Relaxed structures: RuS2

The crystal structure of RuS2 was changed from pyrite to octahedral (1T) or trigonal prismatic (2H). The composition was held, and the atoms and the lattice relaxed within each structure's symmetry.

RuS2 (Pa-3), relaxed in r2SCAN+D3(BJ) (VASP):
{"group": "Pa-3", "cell": {"a": 5.606}, "sites": [["Ru", "4a", 0, 0, 0], ["S", "8c", 0.1118, 0.6118, 0.8882]]}

RuS2 (Pa-3), relaxed in rev-vdW-DF2 (VASP):
{"group": "Pa-3", "cell": {"a": 5.631}, "sites": [["Ru", "4a", 0, 0, 0], ["S", "8c", 0.1138, 0.6138, 0.8862]]}

RuS2 (P-3m1), unstable to distortion according to a learned potential, relaxed in r2SCAN+D3(BJ) (VASP):
{"group": "P-3m1", "cell": {"a": 3.398, "c": 4.981}, "sites": [["Ru", "1a", 0, 0, 0], ["S", "2d", "1/3", "2/3", 0.2624]]}

RuS2 (P-3m1), unstable to distortion according to a learned potential, relaxed in rev-vdW-DF2 (VASP):
{"group": "P-3m1", "cell": {"a": 3.404, "c": 4.974}, "sites": [["Ru", "1a", 0, 0, 0], ["S", "2d", "1/3", "2/3", 0.2658]]}

RuS2 (P63/mmc), unstable to distortion according to a learned potential, relaxed in r2SCAN+D3(BJ) (VASP):
{"group": "P6_3/mmc", "cell": {"a": 3.288, "c": 11.34}, "sites": [["Ru", "2c", "1/3", "2/3", 0.25], ["S", "4f", "1/3", "2/3", 0.6256]]}

RuS2 (P63/mmc), unstable to distortion according to a learned potential, relaxed in rev-vdW-DF2 (VASP):
{"group": "P6_3/mmc", "cell": {"a": 3.291, "c": 11.285}, "sites": [["Ru", "2c", "1/3", "2/3", 0.25], ["S", "4f", "1/3", "2/3", 0.6236]]}
